Relaxed structures: Ge2NCl

In Ge2NCl, every Cl atom was replaced by F, Br or I. Each began in the structure of Ge2NCl, and the atoms and the lattice relaxed within its symmetry.

Ge2NF (Pmn21), unstable to distortion according to a learned potential, relaxed in rev-vdW-DF2 (VASP):
{"group": "Pmn2_1", "cell": {"a": 3.18, "b": 8.784, "c": 4.206}, "sites": [["F", "2a", 0, 0.3752, 0.0037], ["Ge", "2a", 0, 0.1105, 0.2912], ["Ge", "2a", 0, 0.7067, 0.2145], ["N", "2a", 0, 0.9016, 0.4906]]}

Ge2NBr (Pmn21), relaxed in rev-vdW-DF2 (VASP):
{"group": "Pmn2_1", "cell": {"a": 3.464, "b": 10.629, "c": 4.201}, "sites": [["Br", "2a", 0, 0.3733, 0.0212], ["Ge", "2a", 0, 0.0901, 0.288], ["Ge", "2a", 0, 0.7686, 0.1978], ["N", "2a", 0, 0.9194, 0.4929]]}

Ge2NBr (Pmn21), held on the lattice of Ge2NCl, relaxed in rev-vdW-DF2 (VASP):
{"group": "Pmn2_1", "cell": {"a": 3.361, "b": 10.038, "c": 4.216}, "sites": [["Br", "2a", 0, 0.3865, 0.0387], ["Ge", "2a", 0, 0.0954, 0.2826], ["Ge", "2a", 0, 0.756, 0.1911], ["N", "2a", 0, 0.9152, 0.4876]]}
